Relaxed structures: Pb3SiC2

In a sheet of Pb3SiC2, one C atom in 8 (4-fold site) was replaced by B or F. All runs used one cell of 24 atoms, in which the atoms and the in-plane lattice relaxed.

A sheet of Pb3SiC2, relaxed in PBEsol (GPAW):
24
Lattice="6.7074 0 0 -3.3537 5.8088 0 0 0 22.108" pbc="T T F"
Pb 0 0 6.621
Pb 3.354 0 6.621
Pb -1.677 2.904 6.621
Pb 1.677 2.904 6.621
C 0 0 8.876
C 3.354 0 8.876
C -1.677 2.904 8.876
C 1.677 2.904 8.876
Pb 1.677 0.968 9.889
Pb 5.031 0.968 9.889
Pb 0 3.873 9.889
Pb 3.354 3.873 9.889
C 1.677 0.968 12.238
C 5.031 0.968 12.238
C 0 3.873 12.238
C 3.354 3.873 12.238
Si 0 1.936 12.764
Si 3.354 1.936 12.764
Si -1.677 4.841 12.764
Si 1.677 4.841 12.764
Pb 0 1.936 15.526
Pb 3.354 1.936 15.526
Pb -1.677 4.841 15.526
Pb 1.677 4.841 15.526

A sheet of Pb3SiC2, relaxed in LDA (CP2K):
24
Lattice="6.6289 0 0 -3.3145 5.7408 0 0 0 22.108" pbc="T T F"
Pb 0 0 6.738
Pb 3.314 0 6.738
Pb -1.657 2.87 6.738
Pb 1.657 2.87 6.738
C 0 0 8.957
C 3.314 0 8.957
C -1.657 2.87 8.957
C 1.657 2.87 8.957
Pb 1.657 0.957 9.888
Pb 4.972 0.957 9.888
Pb 0 3.827 9.888
Pb 3.314 3.827 9.888
C 1.657 0.957 12.187
C 4.972 0.957 12.187
C 0 3.827 12.187
C 3.314 3.827 12.187
Si 0 1.914 12.718
Si 3.314 1.914 12.718
Si -1.657 4.784 12.718
Si 1.657 4.784 12.718
Pb 0 1.914 15.427
Pb 3.314 1.914 15.427
Pb -1.657 4.784 15.427
Pb 1.657 4.784 15.427

B substituting for C (4-fold site) in a sheet of Pb3SiC2, 1 in 8, relaxed in PBEsol (GPAW):
24
Lattice="6.6658 0 0 -3.3329 5.7728 0 0 0 22.108" pbc="T T F"
Pb 0 0 6.172
Pb -1.664 2.888 6.632
Pb 1.664 2.888 6.632
Pb 0 5.77 6.632
B 0 0 8.52
C -1.663 2.888 8.904
C 1.663 2.888 8.904
C 0 5.769 8.904
Pb 1.64 0.947 9.926
Pb 5.025 0.947 9.926
Pb 3.333 3.879 9.926
Pb 0 3.849 9.951
C 1.664 0.961 12.27
C 5.002 0.961 12.27
C 0 3.849 12.283
C 3.333 3.851 12.27
Si 0 1.926 12.823
Si 3.333 1.924 12.776
Si -1.665 4.81 12.823
Si 1.665 4.81 12.823
Pb 3.333 1.924 15.53
Pb 0 1.924 15.587
Pb -1.667 4.811 15.587
Pb 1.667 4.811 15.587

B substituting for C (4-fold site) in a sheet of Pb3SiC2, 1 in 8, relaxed in LDA (CP2K):
24
Lattice="6.5959 0 0 -3.2979 5.7122 0 0 0 22.108" pbc="T T F"
Pb 0 0 6.319
Pb -1.645 2.858 6.75
Pb 1.645 2.858 6.75
Pb 0 5.708 6.75
B 0 0 8.618
C -1.643 2.859 8.98
C 1.643 2.859 8.98
C 0 5.705 8.98
Pb 1.632 0.942 9.926
Pb 4.964 0.942 9.926
Pb 0 3.808 9.94
Pb 3.298 3.828 9.926
C 1.646 0.95 12.22
C 4.95 0.95 12.22
C 0 3.808 12.227
C 3.298 3.811 12.22
Si 3.298 1.904 12.731
Si 0 1.906 12.772
Si -1.647 4.759 12.772
Si 1.647 4.759 12.772
Pb 3.298 1.904 15.434
Pb 0 1.901 15.481
Pb -1.651 4.762 15.481
Pb 1.651 4.762 15.481

F substituting for C (4-fold site) in a sheet of Pb3SiC2, 1 in 8, relaxed in PBEsol (GPAW):
24
Lattice="6.6142 0 0 -3.3071 5.7281 0 0 0 22.108" pbc="T T F"
Pb 0 0 5.747
Pb 3.307 0.002 6.67
Pb 1.655 2.863 6.67
Pb 4.959 2.863 6.67
F 0 0 7.917
C 3.307 0.003 8.921
C 1.656 2.862 8.921
C 4.958 2.862 8.921
Pb 1.579 0.911 9.954
Pb 5.036 0.911 9.954
Pb 0 3.819 9.972
Pb 3.307 3.905 9.954
C 0 3.819 12.333
C 1.656 0.956 12.36
C 4.959 0.956 12.36
C 3.307 3.816 12.36
Si 3.307 1.909 12.788
Si 0 1.914 12.879
Si -1.65 4.771 12.879
Si 1.65 4.771 12.879
Pb 0 1.911 15.638
Pb 3.307 1.909 15.634
Pb -1.652 4.772 15.638
Pb 1.652 4.772 15.638

F substituting for C (4-fold site) in a sheet of Pb3SiC2, 1 in 8, relaxed in LDA (CP2K):
24
Lattice="6.5302 0 0 -3.2651 5.6553 0 0 0 22.108" pbc="T T F"
Pb 0 0 5.846
Pb 3.265 0.004 6.781
Pb 1.636 2.826 6.781
Pb 4.894 2.826 6.781
F 0 0 7.985
C 3.265 0.002 8.996
C 1.634 2.827 8.996
C 4.896 2.827 8.996
Pb 1.563 0.902 9.969
Pb 4.968 0.902 9.969
Pb 0 3.77 9.954
Pb 3.265 3.851 9.969
C 1.635 0.944 12.313
C 4.896 0.944 12.313
C 0 3.77 12.272
C 3.265 3.768 12.313
Si 3.265 1.885 12.746
Si 0 1.893 12.836
Si -1.626 4.709 12.836
Si 1.626 4.709 12.836
Pb 0 1.891 15.544
Pb 3.265 1.885 15.533
Pb -1.627 4.71 15.544
Pb 1.627 4.71 15.544
